Relaxed structures: AuCu

In AuCu, one Au atom in 16 was replaced by Ni, Cd or Pt. All runs used one cell of 32 atoms, in which the atoms and the lattice relaxed.

AuCu (R-3m), relaxed in r2SCAN:
{"group": "R-3m", "cell": {"a": 2.842, "c": 12.714}, "sites": [["Au", "3b", 0, 0, 0.5], ["Cu", "3a", 0, 0, 0]]}

AuCu (R-3m), relaxed in PBEsol:
{"group": "R-3m", "cell": {"a": 2.814, "c": 12.681}, "sites": [["Au", "3b", 0, 0, 0.5], ["Cu", "3a", 0, 0, 0]]}

AuCu (R-3m), relaxed in r2SCAN+rVV10:
{"group": "R-3m", "cell": {"a": 2.826, "c": 12.661}, "sites": [["Au", "3b", 0, 0, 0.5], ["Cu", "3a", 0, 0, 0]]}

AuCu (R-3m), relaxed in HSE06:
{"group": "R-3m", "cell": {"a": 2.846, "c": 12.924}, "sites": [["Au", "3b", 0, 0, 0.5], ["Cu", "3a", 0, 0, 0]]}

Ni substituting for Au in AuCu (R-3m), 1 in 16, relaxed in r2SCAN:
{"group": "R-3m", "cell": {"a": 11.326, "c": 12.607}, "sites": [["Au", "9d", 0, 0.5, 0.5], ["Au", "18g", 0, 0.2432, 0.5], ["Au", "18h", 0.0844, 0.1687, 0.164], ["Cu", "3a", 0, 0, 0], ["Cu", "9e", 0, 0.5, 0], ["Cu", "18f", 0, 0.2555, 0], ["Cu", "18h", 0.0776, 0.1552, 0.6655], ["Ni", "3b", 0, 0, 0.5]]}

Ni substituting for Au in AuCu (R-3m), 1 in 16, relaxed in PBEsol:
{"group": "R-3m", "cell": {"a": 11.198, "c": 12.613}, "sites": [["Au", "9e", 0, 0.5, 0], ["Au", "18f", 0, 0.2439, 0], ["Au", "18h", 0.0842, 0.1684, 0.6647], ["Cu", "3b", 0, 0, 0.5], ["Cu", "9d", 0, 0.5, 0.5], ["Cu", "18g", 0, 0.2543, 0.5], ["Cu", "18h", 0.0785, 0.1569, 0.1653], ["Ni", "3a", 0, 0, 0]]}

Ni substituting for Au in AuCu (R-3m), 1 in 16, relaxed in r2SCAN+rVV10:
{"group": "R-3m", "cell": {"a": 11.257, "c": 12.568}, "sites": [["Au", "9d", 0, 0.5, 0.5], ["Au", "18g", 0, 0.2434, 0.5], ["Au", "18h", 0.0843, 0.1686, 0.1642], ["Cu", "3a", 0, 0, 0], ["Cu", "9e", 0, 0.5, 0], ["Cu", "18f", 0, 0.2552, 0], ["Cu", "18h", 0.0779, 0.1557, 0.6654], ["Ni", "3b", 0, 0, 0.5]]}

Ni substituting for Au in AuCu (R-3m), 1 in 16, relaxed in HSE06:
{"group": "R-3m", "cell": {"a": 11.35, "c": 12.794}, "sites": [["Au", "9d", 0, 0.5, 0.5], ["Au", "18g", 0, 0.2438, 0.5], ["Au", "18h", 0.0842, 0.1683, 0.1652], ["Cu", "3a", 0, 0, 0], ["Cu", "9e", 0, 0.5, 0], ["Cu", "18f", 0, 0.2537, 0], ["Cu", "18h", 0.0787, 0.1574, 0.665], ["Ni", "3b", 0, 0, 0.5]]}

Cd substituting for Au in AuCu (R-3m), 1 in 16, relaxed in r2SCAN:
{"group": "R-3m", "cell": {"a": 11.34, "c": 12.824}, "sites": [["Au", "9d", 0, 0.5, 0.5], ["Au", "18g", 0, 0.2492, 0.5], ["Au", "18h", 0.0834, 0.1669, 0.1658], ["Cd", "3b", 0, 0, 0.5], ["Cu", "3a", 0, 0, 0], ["Cu", "9e", 0, 0.5, 0], ["Cu", "18f", 0, 0.2507, 0], ["Cu", "18h", 0.0844, 0.1688, 0.6685]]}

Cd substituting for Au in AuCu (R-3m), 1 in 16, relaxed in PBEsol:
{"group": "R-3m", "cell": {"a": 11.23, "c": 12.79}, "sites": [["Au", "9d", 0, 0.5, 0.5], ["Au", "18g", 0, 0.2495, 0.5], ["Au", "18h", 0.0834, 0.1668, 0.1662], ["Cd", "3b", 0, 0, 0.5], ["Cu", "3a", 0, 0, 0], ["Cu", "9e", 0, 0.5, 0], ["Cu", "18f", 0, 0.2502, 0], ["Cu", "18h", 0.0845, 0.169, 0.6682]]}

Cd substituting for Au in AuCu (R-3m), 1 in 16, relaxed in r2SCAN+rVV10:
{"group": "R-3m", "cell": {"a": 11.277, "c": 12.77}, "sites": [["Au", "9e", 0, 0.5, 0], ["Au", "18f", 0, 0.2492, 0], ["Au", "18h", 0.0834, 0.1669, 0.6658], ["Cd", "3a", 0, 0, 0], ["Cu", "3b", 0, 0, 0.5], ["Cu", "9d", 0, 0.5, 0.5], ["Cu", "18g", 0, 0.2507, 0.5], ["Cu", "18h", 0.0842, 0.1684, 0.1684]]}

Cd substituting for Au in AuCu (R-3m), 1 in 16, relaxed in HSE06:
{"group": "R-3m", "cell": {"a": 11.353, "c": 13.054}, "sites": [["Au", "9d", 0, 0.5, 0.5], ["Au", "18g", 0, 0.2496, 0.5], ["Au", "18h", 0.0834, 0.1667, 0.1662], ["Cd", "3b", 0, 0, 0.5], ["Cu", "3a", 0, 0, 0], ["Cu", "9e", 0, 0.5, 0], ["Cu", "18f", 0, 0.2499, 0], ["Cu", "18h", 0.0849, 0.1697, 0.6685]]}

Pt substituting for Au in AuCu (R-3m), 1 in 16, relaxed in r2SCAN:
{"group": "R-3m", "cell": {"a": 11.389, "c": 12.609}, "sites": [["Au", "9e", 0, 0.5, 0], ["Au", "18f", 0, 0.2484, 0], ["Au", "18h", 0.0836, 0.1673, 0.6657], ["Cu", "3b", 0, 0, 0.5], ["Cu", "9d", 0, 0.5, 0.5], ["Cu", "18g", 0, 0.252, 0.5], ["Cu", "18h", 0.081, 0.162, 0.1662], ["Pt", "3a", 0, 0, 0]]}

Pt substituting for Au in AuCu (R-3m), 1 in 16, relaxed in PBEsol:
{"group": "R-3m", "cell": {"a": 11.255, "c": 12.623}, "sites": [["Au", "9e", 0, 0.5, 0], ["Au", "18f", 0, 0.2486, 0], ["Au", "18h", 0.0836, 0.1671, 0.666], ["Cu", "3b", 0, 0, 0.5], ["Cu", "9d", 0, 0.5, 0.5], ["Cu", "18g", 0, 0.2515, 0.5], ["Cu", "18h", 0.0814, 0.1629, 0.1661], ["Pt", "3a", 0, 0, 0]]}

Pt substituting for Au in AuCu (R-3m), 1 in 16, relaxed in r2SCAN+rVV10:
{"group": "R-3m", "cell": {"a": 11.318, "c": 12.573}, "sites": [["Au", "9d", 0, 0.5, 0.5], ["Au", "18g", 0, 0.2485, 0.5], ["Au", "18h", 0.0836, 0.1672, 0.1658], ["Cu", "3a", 0, 0, 0], ["Cu", "9e", 0, 0.5, 0], ["Cu", "18f", 0, 0.2518, 0], ["Cu", "18h", 0.0813, 0.1625, 0.6662], ["Pt", "3b", 0, 0, 0.5]]}

Pt substituting for Au in AuCu (R-3m), 1 in 16, relaxed in HSE06:
{"group": "R-3m", "cell": {"a": 11.405, "c": 12.804}, "sites": [["Au", "9e", 0, 0.5, 0], ["Au", "18f", 0, 0.2484, 0], ["Au", "18h", 0.0836, 0.1671, 0.6661], ["Cu", "3b", 0, 0, 0.5], ["Cu", "9d", 0, 0.5, 0.5], ["Cu", "18g", 0, 0.2515, 0.5], ["Cu", "18h", 0.0812, 0.1625, 0.1658], ["Pt", "3a", 0, 0, 0]]}
